Relaxed structures from a DFT study of Hf on Si's site in Si2ON2 (Cmc21)

They can include metastable forms and reference structures, such as a clean host or a free molecule. Learned potentials proposed many of the starting structures, and made any amorphous part.

A periodic cell (HfN32O16Si31, charge -4), relaxed in r2SCAN:
80
Lattice="8.8846 -5.5009 0 -8.8846 -5.5009 0 0 -5.5009 -9.712" pbc="T T T"
Si 2.88 -12.922 -9.7
O -4.45 -12.55 -9.573
O 4.459 -12.587 -9.555
O 0.023 -9.842 -9.477
N -2.533 -14.392 -8.967
N 1.967 -11.654 -8.959
N -1.963 -11.634 -8.976
N 6.926 -11.602 -8.984
N 2.567 -8.953 -8.981
N -2.456 -8.865 -8.979
N 2.449 -14.33 -8.876
N 1.928 -6.315 -8.914
O 0.089 -5.069 -7.913
Si -1.304 -6.127 -7.367
Si -1.581 -11.759 -7.297
Si 1.594 -11.79 -7.281
Si -5.992 -9.043 -7.259
Si 2.863 -8.994 -7.283
Si 6.017 -9.035 -7.296
Si -2.818 -8.937 -7.299
Si 1.387 -6.227 -7.297
O 0.002 -12.092 -7.094
O -4.393 -9.301 -7.081
O 4.437 -9.326 -7.018
O -0.003 -6.996 -6.723
N -1.919 -10.232 -6.561
N -2.496 -7.424 -6.59
N -2.487 -13.006 -6.544
N 2.489 -13.031 -6.505
N 1.948 -10.268 -6.547
N 6.868 -10.268 -6.483
N 2.51 -7.499 -6.545
N -6.757 -10.338 -6.443
Si -1.559 -10.099 -4.869
Si 1.583 -10.121 -4.856
Si 2.915 -7.38 -4.902
Si -2.888 -7.342 -4.935
Si -1.579 -4.631 -4.862
Si -6.068 -7.353 -4.83
Si 6.085 -7.335 -4.847
Si 1.623 -4.665 -4.848
O 0.023 -4.437 -4.681
O 0.013 -9.708 -4.643
O -4.472 -7.044 -4.628
O 4.492 -7.044 -4.625
N -2.529 -8.858 -4.157
N -1.879 -11.599 -4.136
N 1.866 -11.639 -4.145
N -6.42 -8.881 -4.095
N 2.562 -8.889 -4.14
N 6.438 -8.86 -4.103
N 2.008 -6.162 -4.072
N -1.993 -6.124 -4.093
O -0.015 -2.015 -2.903
Si -2.916 -9.067 -2.482
Si 2.894 -9.11 -2.457
Si -7.684 -6.39 -2.45
Si 7.669 -6.362 -2.43
Si -1.587 -6.301 -2.445
Si 1.594 -6.33 -2.428
Si -2.796 -3.481 -2.426
Si 2.784 -3.495 -2.424
O 4.502 -9.284 -2.205
O -4.513 -9.231 -2.22
O 0 -6.616 -2.232
N -2.141 -10.361 -1.77
N 1.982 -10.358 -1.85
N -2.474 -7.556 -1.692
N 2.459 -7.594 -1.657
N -6.527 -7.541 -1.665
N 6.507 -7.517 -1.67
N -1.934 -4.789 -1.68
N 1.959 -4.821 -1.673
Si -1.522 -10.098 -0.159
Hf 1.087 -10.153 -0.024
Si -2.876 -7.403 -0.024
Si 1.607 -4.652 -0.002
Si -1.567 -4.621 -0.012
Si 2.847 -1.907 -0.035
Si -2.819 -1.833 -0.034

A periodic cell (HfN64O32Si63), relaxed in r2SCAN:
160
Lattice="-8.8846 0 9.712 8.8846 0 9.712 -8.8846 11.0019 0" pbc="T T T"
N -6.33 7.508 0.738
Si -2.966 1.939 2.444
Si -1.573 4.668 2.411
Si -5.999 7.406 2.423
Si -7.307 10.143 2.44
O -4.428 7.092 2.693
O -8.899 9.896 2.703
N 1.971 0.689 3.141
N -1.987 0.706 3.158
N -2.521 3.445 3.167
N -6.939 6.178 3.177
N -6.385 8.908 3.194
Si -1.582 0.843 4.825
Si 1.572 0.828 4.821
Si -6.005 3.59 4.814
Si -2.868 3.598 4.844
Si -1.564 6.342 4.841
Si -11.756 9.091 4.846
Si -7.31 6.318 4.853
Si -6.009 9.067 4.859
O -0.003 1.148 5.046
O -4.439 3.935 5.085
O -8.878 6.654 5.102
O -4.441 9.408 5.111
N -6.342 2.066 5.534
N -2.478 2.093 5.595
N 2.481 2.068 5.595
N -6.946 4.801 5.605
N -1.937 4.834 5.596
N -6.379 7.555 5.607
N -2.496 7.576 5.601
N -10.841 10.341 5.597
N -6.946 10.319 5.588
Si -5.964 1.925 7.198
Si -2.828 1.941 7.269
Si 2.837 1.918 7.268
Si -7.322 4.647 7.279
Si -1.561 4.692 7.266
Si 1.571 4.678 7.269
Si -11.748 7.43 7.276
Si -6.016 7.409 7.278
Si -2.869 7.426 7.274
Si -10.463 10.182 7.27
Si -7.323 10.168 7.261
Si -1.587 10.19 7.292
O -4.402 1.641 7.499
O 4.41 1.607 7.499
O -8.896 4.323 7.528
O 0.003 4.368 7.511
O -4.441 7.099 7.526
O -8.893 9.838 7.499
N -6.894 0.656 7.808
N -1.93 0.69 8.033
N 1.919 0.676 8.024
N -2.442 3.434 8.03
N 2.464 3.42 8.024
N -10.825 6.187 8.034
N -6.943 6.161 8.028
N -1.939 6.192 8.032
N 1.953 6.176 8.024
N -11.388 8.943 8.03
N -6.398 8.926 8.017
N -2.498 8.932 8.034
N -6.404 3.388 8.053
Si -1.582 0.842 9.711
Si 1.562 0.829 9.7
Si 7.08 0.88 9.735
Hf -7.425 0.965 9.69
Si -2.815 3.617 9.696
Si 2.823 3.591 9.695
Si 5.914 3.616 9.701
Si -5.905 3.659 9.704
Si -10.469 6.324 9.709
Si -7.319 6.324 9.7
Si 1.57 6.323 9.694
Si -1.552 6.351 9.703
Si -14.904 9.028 9.693
Si -11.763 9.088 9.703
Si -6.03 9.079 9.689
Si -2.887 9.072 9.703
O -4.356 4.102 9.842
O 4.364 4.055 9.907
O 0.013 6.728 9.93
O -13.339 9.408 9.93
O -4.458 9.408 9.932
O -0.008 1.172 9.964
O -8.892 6.633 9.958
O -9.226 1.448 10.09
N 2.516 2.062 10.449
N 1.854 4.798 10.445
N -6.387 7.566 10.439
N -6.96 10.316 10.443
N -2.523 2.089 10.466
N 6.071 2.069 10.451
N -6.112 2.198 10.542
N -10.854 4.808 10.455
N -6.918 4.829 10.459
N -1.868 4.831 10.463
N -11.388 7.577 10.461
N -2.503 7.571 10.46
N -15.865 10.186 10.489
N -10.843 10.334 10.463
N -1.989 10.33 10.463
Si 2.832 1.922 12.136
Si -7.304 4.665 12.13
Si -1.56 4.694 12.147
Si 1.55 4.68 12.13
Si -11.747 7.43 12.138
Si -6.012 7.413 12.109
Si -2.871 7.432 12.134
Si -10.45 10.175 12.133
Si -7.325 10.16 12.117
Si -1.59 10.198 12.132
Si -2.833 1.936 12.158
Si -5.917 1.956 12.199
O -8.882 4.334 12.354
O -0.005 4.351 12.441
O -4.441 7.084 12.369
O -8.888 9.796 12.359
O -4.375 1.584 12.534
O 4.377 1.59 12.512
N -6.366 8.929 12.848
N -1.88 0.698 12.886
N 1.882 0.684 12.859
N 2.491 3.448 12.86
N -6.368 3.453 12.921
N -2.496 3.458 12.892
N -10.806 6.189 12.877
N -6.95 6.184 12.873
N -1.937 6.202 12.894
N -11.392 8.947 12.891
N -2.506 8.944 12.884
Si 1.571 0.818 14.545
Si -7.31 6.329 14.547
Si -6.007 9.058 14.519
Si -1.552 0.838 14.571
Si -6.013 3.588 14.584
Si -2.869 3.591 14.567
Si -1.567 6.339 14.569
Si -11.752 9.09 14.567
O 0.013 1.173 14.849
O -4.44 3.906 14.838
O -8.878 6.669 14.806
O -4.446 9.409 14.798
N -6.987 10.264 15.232
N -2.493 2.078 15.313
N -6.945 4.826 15.315
N -1.944 4.829 15.324
N -6.363 7.554 15.291
N -2.489 7.585 15.317
N -10.821 10.33 15.322
Si -7.309 10.133 16.911
Si -2.907 1.936 16.975
Si -1.584 4.67 16.999
Si -6.004 7.407 16.968
O -4.433 7.092 17.224
O -8.888 9.903 17.259
N -2.539 3.441 17.748
N -6.398 8.908 17.721
N -2.024 0.682 17.754

A periodic cell (HfN64O32Si63, charge -2), relaxed in r2SCAN:
160
Lattice="-8.8846 0 9.712 8.8846 0 9.712 -8.8846 11.0019 0" pbc="T T T"
N -6.307 7.502 0.746
O 0.069 0.434 1.804
Si -2.87 1.896 2.423
Si -1.565 4.664 2.414
Si -6.007 7.454 2.444
Si -7.466 10.204 2.438
Si -10.186 10.307 2.355
O -4.431 7.08 2.692
O -8.869 9.477 2.992
N -2.023 0.664 3.235
N -2.492 3.431 3.172
N -6.93 6.187 3.192
N -6.357 8.951 3.183
N 2.113 0.628 3.278
Si -2.857 3.572 4.845
Si -1.565 6.33 4.843
Si -11.722 9.114 4.783
Si -6.015 9.087 4.838
Si -1.575 0.825 4.854
Si 1.599 0.815 4.874
Si -6.003 3.578 4.857
Si -7.299 6.334 4.864
O 0.012 1.133 5.075
O -4.429 3.908 5.095
O -8.872 6.631 5.126
O -4.436 9.397 5.122
N -6.37 2.072 5.604
N -2.484 2.079 5.625
N 2.467 2.093 5.647
N -6.921 4.819 5.625
N -1.933 4.82 5.597
N -6.383 7.574 5.621
N -2.5 7.561 5.598
N -10.827 10.328 5.627
N -6.924 10.315 5.649
Si -6.038 1.895 7.295
Si -2.876 1.925 7.287
Si 2.832 1.938 7.304
Si -7.305 4.665 7.296
Si -1.573 4.677 7.273
Si 1.567 4.688 7.294
Si -11.742 7.436 7.255
Si -6.013 7.425 7.287
Si -2.872 7.419 7.276
Si -10.456 10.177 7.283
Si -7.311 10.17 7.302
Si -1.605 10.166 7.259
O -4.449 1.607 7.534
O 4.403 1.646 7.521
O -8.885 4.346 7.524
O -0.003 4.354 7.527
O -4.443 7.078 7.523
O -8.885 9.855 7.555
N -7.005 0.672 7.929
N -1.946 0.686 8.046
N -2.489 3.436 8.033
N -10.826 6.186 8.024
N -6.937 6.18 8.046
N -1.935 6.183 8.029
N 1.953 6.187 8.041
N -11.37 8.928 8.036
N -2.514 8.918 8.022
N 1.932 0.683 8.06
N -6.406 3.414 8.075
N 2.469 3.442 8.059
N -6.384 8.929 8.053
Si 7.397 0.87 9.622
Si -1.575 0.83 9.715
Si 1.57 0.828 9.73
Si -5.984 3.607 9.749
Si -2.847 3.598 9.705
Si 2.865 3.582 9.722
Si -10.456 6.325 9.699
Si -7.305 6.347 9.718
Si -1.559 6.348 9.705
Si 1.593 6.325 9.72
Si -14.893 9.044 9.72
Si -11.748 9.073 9.704
Si -5.998 9.086 9.718
Si -2.846 9.108 9.714
Hf -7.76 0.906 9.86
O 4.438 3.923 9.941
O -4.409 3.97 9.928
O -8.883 6.664 9.948
O 0.018 6.67 9.944
O -13.313 9.393 9.927
O -4.433 9.419 9.944
O -0.003 1.153 9.976
N -10.82 4.811 10.449
N -2.496 7.575 10.445
N -1.908 10.327 10.418
N -2.493 2.084 10.464
N 2.498 2.071 10.476
N 6.349 2.052 10.458
N -1.908 4.827 10.456
N 1.928 4.806 10.473
N -6.921 4.856 10.48
N -11.378 7.563 10.462
N -6.373 7.579 10.472
N -15.857 10.148 10.502
N -10.826 10.318 10.464
N -6.937 10.32 10.474
N -6.365 2.191 10.588
Si -2.834 1.947 12.144
Si 2.863 1.926 12.15
Si -1.556 4.709 12.135
Si 1.58 4.686 12.15
Si -11.755 7.416 12.135
Si -5.98 7.423 12.14
Si -2.828 7.502 12.136
Si -10.45 10.175 12.136
Si -7.304 10.172 12.147
Si -5.977 1.933 12.215
Si -7.29 4.673 12.152
O 4.428 1.622 12.398
O -4.391 1.651 12.43
O -8.871 4.353 12.368
O 0.009 4.359 12.398
O -4.407 7.111 12.379
O -8.878 9.835 12.38
N -2.482 9.014 12.834
N -1.908 0.694 12.881
N 1.933 0.685 12.899
N 2.495 3.439 12.899
N -2.476 3.463 12.888
N -10.81 6.181 12.881
N -6.923 6.19 12.899
N -1.917 6.216 12.881
N -11.385 8.932 12.879
N -6.365 8.934 12.882
N -6.383 3.452 12.953
Si -1.567 0.827 14.565
Si 1.577 0.824 14.581
Si -6.019 3.592 14.609
Si -2.87 3.593 14.556
Si -7.3 6.342 14.567
Si -1.561 6.348 14.556
Si -11.76 9.072 14.553
Si -5.989 9.079 14.554
O 0.003 1.161 14.823
O -4.439 3.916 14.835
O -8.877 6.664 14.802
O -4.422 9.408 14.799
N -2.514 2.073 15.293
N -6.939 4.842 15.342
N -1.943 4.83 15.313
N -6.366 7.57 15.316
N -2.481 7.595 15.298
N -10.817 10.305 15.282
N -6.958 10.287 15.283
Si -2.908 1.919 16.965
Si -1.576 4.671 16.987
Si -6.004 7.428 16.992
Si -7.325 10.161 16.969
O -4.428 7.096 17.221
O -8.91 9.834 17.21
N -2.082 0.635 17.682
N -2.5 3.424 17.736
N -6.387 8.924 17.742
Si -2.874 3.557 19.419

A periodic cell (HfN64O32Si63, charge -3, atomic moments summing to 0.4 μB), relaxed in r2SCAN:
160
Lattice="-8.8846 0 9.712 8.8846 0 9.712 -8.8846 11.0019 0" pbc="T T T"
N -6.295 7.499 0.735
O 0.07 0.403 1.826
Si -10.184 10.31 2.342
Si -2.877 1.883 2.403
Si -1.564 4.655 2.411
Si -6.006 7.463 2.434
Si -7.487 10.218 2.414
O -4.43 7.08 2.689
O -8.876 9.467 3.004
N -2.031 0.66 3.234
N -2.49 3.421 3.166
N -6.924 6.192 3.184
N -6.362 8.952 3.175
N 2.12 0.632 3.269
Si -1.575 0.822 4.844
Si -2.85 3.569 4.835
Si -1.566 6.327 4.84
Si -11.718 9.111 4.78
Si -6.022 9.093 4.824
Si 1.601 0.818 4.857
Si -5.997 3.584 4.853
Si -7.296 6.338 4.855
O 0.012 1.132 5.07
O -4.421 3.914 5.083
O -8.87 6.631 5.117
O -4.441 9.392 5.12
N -6.362 2.077 5.588
N -2.475 2.081 5.622
N 2.459 2.098 5.645
N -6.912 4.828 5.615
N -1.93 4.817 5.598
N -6.386 7.581 5.614
N -2.499 7.561 5.594
N -10.828 10.329 5.626
N -6.924 10.321 5.643
Si -6.041 1.902 7.287
Si -2.877 1.928 7.281
Si 2.836 1.939 7.297
Si -7.296 4.668 7.29
Si -1.573 4.678 7.274
Si 1.57 4.688 7.295
Si -11.739 7.432 7.256
Si -6.015 7.427 7.278
Si -2.87 7.431 7.277
Si -10.458 10.178 7.279
Si -7.311 10.173 7.292
Si -1.588 10.17 7.255
O -4.447 1.605 7.522
O 4.405 1.649 7.509
O -8.881 4.371 7.487
O -0.002 4.357 7.525
O -4.444 7.087 7.513
O -8.886 9.86 7.553
N -7.013 0.677 7.899
N -1.948 0.686 8.042
N -6.369 3.435 8.049
N -2.483 3.434 8.034
N -10.823 6.185 8.024
N -6.939 6.189 8.041
N -1.938 6.186 8.024
N 1.957 6.188 8.037
N -11.363 8.926 8.036
N -6.397 8.928 8.048
N -2.508 8.926 8.021
N 1.931 0.685 8.055
N 2.47 3.441 8.059
Si 7.461 0.881 9.601
Si -1.581 0.835 9.712
Si 1.57 0.833 9.724
Si 6.018 3.536 9.706
Si -5.98 3.604 9.74
Si -2.851 3.611 9.704
Si 2.874 3.586 9.721
Si -10.459 6.313 9.7
Si -7.306 6.336 9.715
Si 1.599 6.329 9.716
Si -1.557 6.356 9.7
Si -14.901 9.057 9.719
Si -11.749 9.07 9.703
Si -6.008 9.084 9.713
Si -2.846 9.121 9.718
Hf -7.792 0.952 9.84
O 4.441 3.938 9.928
O -4.401 4.018 9.898
O -8.886 6.654 9.944
O 0.023 6.671 9.935
O -13.31 9.388 9.923
O -4.446 9.402 9.931
O -0.005 1.159 9.969
N 6.3 2.026 10.442
N -2.5 7.574 10.44
N -1.943 10.336 10.435
N -2.5 2.088 10.461
N 2.501 2.071 10.472
N -10.831 4.807 10.453
N -1.894 4.832 10.453
N 1.923 4.805 10.467
N -6.903 4.862 10.485
N -11.373 7.561 10.459
N -6.388 7.581 10.466
N -15.857 10.147 10.5
N -10.822 10.32 10.46
N -6.945 10.323 10.469
N -6.27 2.186 10.573
Si 2.865 1.931 12.149
Si -2.832 1.952 12.145
Si -7.288 4.669 12.147
Si -1.555 4.715 12.134
Si 1.582 4.692 12.146
Si -11.755 7.415 12.13
Si -5.983 7.42 12.13
Si -2.835 7.506 12.13
Si -10.448 10.173 12.134
Si -7.304 10.168 12.145
Si -5.958 1.929 12.199
O 4.421 1.624 12.426
O -8.87 4.378 12.388
O 0.01 4.365 12.396
O -4.413 7.099 12.367
O -8.877 9.819 12.373
O -4.375 1.651 12.477
N -2.489 9.006 12.838
N -1.894 0.699 12.87
N 1.923 0.689 12.886
N -6.382 3.449 12.947
N 2.498 3.446 12.894
N -2.473 3.469 12.885
N -10.816 6.178 12.88
N -6.92 6.191 12.898
N -1.924 6.22 12.877
N -11.386 8.932 12.878
N -6.361 8.931 12.877
Si -1.564 0.829 14.561
Si 1.583 0.824 14.576
Si -6.022 3.59 14.599
Si -2.871 3.596 14.554
Si -7.299 6.337 14.564
Si -1.56 6.352 14.551
Si -11.763 9.076 14.553
Si -5.983 9.078 14.55
O 0.007 1.16 14.817
O -4.442 3.918 14.828
O -8.877 6.659 14.799
O -4.417 9.398 14.805
N -2.514 2.076 15.282
N -6.941 4.838 15.343
N -1.949 4.838 15.308
N -6.366 7.567 15.309
N -2.477 7.594 15.301
N -10.823 10.309 15.273
N -6.944 10.29 15.269
Si -2.898 1.917 16.961
Si -1.577 4.668 16.982
Si -6.002 7.432 16.987
Si -7.324 10.162 16.962
O -8.901 9.772 17.12
O -4.426 7.093 17.212
N -2.058 0.643 17.658
N -2.515 3.432 17.724
N -6.375 8.927 17.732

A periodic cell (HfN64O32Si63, charge -1, atomic moments summing to 0.6 μB), relaxed in r2SCAN:
160
Lattice="-8.8846 0 9.712 8.8846 0 9.712 -8.8846 11.0019 0" pbc="T T T"
N -6.335 7.524 0.741
Si -2.931 1.928 2.435
Si -1.579 4.67 2.417
Si -6.007 7.421 2.424
Si -7.328 10.15 2.419
O -4.436 7.099 2.696
O -8.905 9.872 2.747
N -1.97 0.706 3.181
N 1.948 0.688 3.159
N -2.516 3.443 3.18
N -6.94 6.183 3.179
N -6.393 8.919 3.194
Si -1.581 0.841 4.844
Si 1.566 0.827 4.835
Si -6.006 3.588 4.829
Si -1.57 6.342 4.85
Si -11.756 9.095 4.845
Si -2.868 3.595 4.851
Si -7.312 6.324 4.854
Si -6.018 9.073 4.857
O -0.005 1.151 5.084
O -4.439 3.933 5.094
O -8.883 6.652 5.099
O -4.446 9.405 5.11
N -6.349 2.068 5.554
N -2.486 2.09 5.609
N 2.477 2.071 5.607
N -6.941 4.811 5.606
N -1.938 4.834 5.607
N -6.386 7.563 5.612
N -2.499 7.577 5.609
N -10.845 10.34 5.611
N -6.946 10.321 5.601
Si -5.992 1.918 7.232
Si -2.848 1.943 7.28
Si 2.846 1.92 7.277
Si -7.325 4.657 7.281
Si -1.565 4.692 7.279
Si 1.572 4.679 7.283
Si -11.753 7.433 7.28
Si -6.019 7.416 7.283
Si -2.871 7.434 7.286
Si -10.468 10.184 7.281
Si -7.324 10.174 7.272
Si -1.589 10.195 7.296
O -4.419 1.641 7.513
O 4.414 1.598 7.505
O -8.902 4.367 7.497
O 0.002 4.365 7.525
O -4.444 7.099 7.526
O -8.896 9.845 7.515
N -6.916 0.654 7.844
N -1.942 0.692 8.042
N 1.917 0.682 8.033
N -6.405 3.406 8.049
N -2.458 3.439 8.04
N 2.477 3.427 8.035
N -10.835 6.191 8.038
N -6.945 6.172 8.033
N -1.941 6.195 8.039
N 1.952 6.18 8.032
N -11.392 8.944 8.038
N -6.398 8.932 8.026
N -2.501 8.936 8.039
O -9.227 2.147 9.448
Si -1.589 0.842 9.718
Si 1.559 0.831 9.709
Hf -7.655 1.032 9.676
Si 7.354 0.981 9.709
Si -5.953 3.633 9.716
Si -2.839 3.614 9.705
Si 2.847 3.585 9.708
Si 5.966 3.585 9.715
Si -10.473 6.33 9.711
Si -7.324 6.333 9.704
Si 1.578 6.329 9.705
Si -1.56 6.36 9.711
Si -14.929 9.071 9.71
Si -11.776 9.09 9.71
Si -6.022 9.085 9.697
Si -2.867 9.122 9.713
O -4.39 4.049 9.873
O 4.399 3.979 9.947
O 0.012 6.701 9.942
O -13.346 9.412 9.937
O -4.455 9.407 9.938
O -0.014 1.166 9.967
O -8.897 6.651 9.954
N -6.395 7.576 10.448
N -2.522 2.09 10.472
N 2.501 2.065 10.46
N 6.201 2.059 10.476
N -6.229 2.184 10.545
N -10.857 4.825 10.464
N -6.923 4.844 10.467
N -1.899 4.839 10.468
N 1.887 4.805 10.454
N -11.391 7.582 10.467
N -2.495 7.593 10.461
N -15.895 10.209 10.485
N -10.849 10.335 10.469
N -6.959 10.319 10.452
N -1.973 10.373 10.465
Si 2.844 1.924 12.142
Si -7.309 4.669 12.134
Si -1.57 4.697 12.148
Si 1.557 4.682 12.134
Si -11.753 7.43 12.142
Si -6.014 7.416 12.115
Si -2.869 7.448 12.131
Si -10.458 10.18 12.139
Si -7.323 10.168 12.126
Si -1.58 10.208 12.119
Si -5.961 1.948 12.182
Si -2.854 1.938 12.159
O -8.887 4.345 12.367
O -0.007 4.358 12.419
O -4.441 7.092 12.364
O -8.891 9.816 12.364
O -4.405 1.595 12.499
O 4.396 1.597 12.479
N -1.905 0.699 12.891
N 1.898 0.686 12.872
N 2.49 3.446 12.873
N -6.384 3.451 12.928
N -2.501 3.458 12.896
N -10.815 6.191 12.887
N -6.948 6.187 12.883
N -1.944 6.207 12.894
N -11.393 8.946 12.895
N -6.372 8.93 12.858
N -2.509 8.956 12.886
Si -6.012 9.063 14.531
Si -1.564 0.839 14.578
Si 1.57 0.822 14.558
Si -6.022 3.587 14.587
Si -2.878 3.589 14.573
Si -7.312 6.331 14.557
Si -1.574 6.34 14.569
Si -11.756 9.09 14.572
O 0.006 1.173 14.834
O -4.449 3.909 14.833
O -8.882 6.668 14.81
O -4.448 9.408 14.803
N -6.983 10.271 15.245
N -2.504 2.078 15.318
N -6.949 4.828 15.326
N -1.959 4.835 15.323
N -6.37 7.558 15.302
N -2.492 7.588 15.32
N -10.824 10.327 15.319
Si -7.311 10.143 16.931
Si -2.893 1.922 16.995
Si -1.596 4.671 17.001
Si -6.01 7.419 16.982
O -4.438 7.094 17.224
O -8.891 9.873 17.24
N -2.562 3.452 17.74
N -6.395 8.916 17.73
N -2.016 0.667 17.752

A periodic cell (HfN32O16Si31, charge -2), relaxed in r2SCAN:
80
Lattice="8.8846 -5.5009 0 -8.8846 -5.5009 0 0 -5.5009 -9.712" pbc="T T T"
Si -2.876 -12.976 -9.69
Si -1.59 -10.201 -9.689
Si -2.846 -7.406 -9.691
Si 2.851 -7.428 -9.711
Si -1.336 -15.55 -9.642
O 4.468 -12.51 -9.625
O -4.452 -12.609 -9.465
O -0.003 -9.878 -9.475
N 1.956 -11.7 -8.967
N 2.533 -8.986 -8.981
N 1.877 -6.285 -8.967
N 2.675 -14.347 -8.882
N -1.962 -11.707 -8.935
N 6.863 -11.7 -8.895
N -2.526 -8.962 -8.936
N 6.316 -8.971 -8.919
Si -1.553 -11.876 -7.278
Si 1.597 -11.873 -7.297
Si -5.937 -9.097 -7.262
Si 2.861 -9.097 -7.3
Si 5.994 -9.117 -7.27
Si 1.553 -6.352 -7.333
Si -1.575 -6.339 -7.29
Si -2.829 -9.106 -7.249
O 0.024 -12.215 -7.051
O 4.42 -9.41 -6.968
O -4.385 -9.449 -6.912
O -0.007 -6.657 -6.945
N -6.912 -10.34 -6.551
N 1.935 -10.349 -6.555
N -2.474 -13.105 -6.506
N 2.535 -13.092 -6.521
N -1.89 -10.357 -6.513
N 6.903 -10.352 -6.492
N -2.455 -7.611 -6.488
N 2.49 -7.589 -6.549
Si 1.605 -10.217 -4.872
Si -5.993 -7.482 -4.865
Si 2.899 -7.449 -4.898
Si 1.588 -4.721 -4.881
Si -1.536 -10.205 -4.83
Si -2.845 -7.468 -4.831
Si 6.051 -7.445 -4.838
Si -1.573 -4.71 -4.845
O 0.039 -9.876 -4.596
O -4.425 -7.165 -4.593
O 4.471 -7.112 -4.628
O 0.012 -4.404 -4.631
N 1.937 -11.762 -4.175
N 2.564 -8.967 -4.169
N -1.918 -11.71 -4.077
N -6.375 -8.988 -4.11
N -2.455 -8.967 -4.072
N 6.429 -8.949 -4.076
N -1.971 -6.2 -4.074
N 1.974 -6.224 -4.115
Si 2.901 -9.117 -2.49
Si -7.278 -6.396 -2.491
Si -2.834 -9.141 -2.386
Si -1.598 -6.368 -2.405
Si 1.571 -6.373 -2.445
Si 7.34 -6.34 -2.382
Si -2.829 -3.59 -2.405
Si 2.895 -3.63 -2.434
O -0.01 -6.615 -2.263
O 0.035 -12.215 -2.213
O -4.424 -9.479 -2.217
O 4.475 -9.382 -2.206
N 1.979 -10.381 -1.902
N -6.361 -7.622 -1.697
N -2.555 -7.586 -1.674
N 2.468 -7.632 -1.683
N 1.958 -4.867 -1.681
N -1.937 -10.373 -1.633
N 6.458 -7.615 -1.643
N -1.957 -4.858 -1.645
O -0.277 -8.668 -0.43
Hf 1.183 -9.893 -0.102
Si 2.92 -7.412 -0.012
Si 1.578 -4.7 -0.008

A periodic cell (HfN32O16Si31), relaxed in HSE06:
80
Lattice="8.8846 -5.5009 0 -8.8846 -5.5009 0 0 -5.5009 -9.712" pbc="T T T"
Si -1.576 -10.197 -9.698
Si 7.092 -10.111 -9.673
O 4.525 -12.442 -9.597
O -4.538 -12.479 -9.538
O 0.004 -9.899 -9.45
O -0.345 -15.007 -9.344
N -1.991 -11.703 -8.952
N 1.962 -11.722 -8.968
N 2.543 -9.005 -8.977
N 6.065 -8.94 -8.954
N 6.962 -11.671 -8.945
N -6.099 -8.852 -8.895
N -2.496 -8.933 -8.945
N 1.827 -6.334 -8.943
Si -1.563 -11.856 -7.291
Si 1.576 -11.88 -7.297
Si -2.814 -9.089 -7.256
Si 2.838 -9.118 -7.284
Si 5.921 -9.071 -7.25
Si 1.561 -6.368 -7.272
Si -1.575 -6.303 -7.27
Si -5.896 -9.082 -7.239
O 0.004 -12.236 -7.088
O -0.014 -6.605 -6.956
O -4.357 -9.447 -6.895
O 4.382 -9.428 -6.898
N 1.89 -10.352 -6.556
N -6.896 -10.337 -6.57
N -2.519 -13.065 -6.526
N 2.535 -13.087 -6.527
N -1.86 -10.326 -6.531
N 6.896 -10.303 -6.533
N -2.48 -7.565 -6.524
N 2.485 -7.602 -6.539
Si 1.582 -10.204 -4.872
Si -6.005 -7.465 -4.867
Si -2.866 -7.426 -4.854
Si 2.895 -7.442 -4.886
Si -1.573 -4.673 -4.869
Si 1.58 -4.712 -4.891
Si -1.537 -10.171 -4.848
Si 6.032 -7.413 -4.848
O 0.01 -4.387 -4.664
O 0.027 -9.841 -4.57
O -4.44 -7.132 -4.592
O 4.457 -7.093 -4.61
N 1.904 -11.754 -4.179
N 2.56 -8.963 -4.168
N -1.929 -11.674 -4.091
N -6.392 -8.977 -4.123
N -2.474 -8.931 -4.1
N 6.434 -8.916 -4.097
N -1.962 -6.173 -4.096
N 1.948 -6.221 -4.116
Si 2.943 -9.104 -2.51
Si -7.3 -6.382 -2.509
Si -2.903 -9.081 -2.442
Si -1.584 -6.354 -2.425
Si 1.561 -6.391 -2.443
Si 7.317 -6.308 -2.414
Si -2.804 -3.58 -2.428
Si 2.84 -3.633 -2.45
O 0.011 -12.072 -2.158
O -4.469 -9.42 -2.22
O 4.505 -9.37 -2.205
O -0.014 -6.716 -2.208
N 2.026 -10.374 -1.891
N -2.025 -10.331 -1.651
N -6.448 -7.639 -1.698
N -2.539 -7.577 -1.666
N 2.474 -7.648 -1.661
N 6.474 -7.596 -1.661
N 1.934 -4.884 -1.683
N -1.92 -4.84 -1.663
Hf 1.445 -10.035 -0.025
Si -2.982 -7.399 -0.003
Si 2.979 -7.383 -0.01
Si 1.576 -4.722 -0.005
Si 2.812 -1.975 -0.021
Si -2.817 -1.917 -0.005
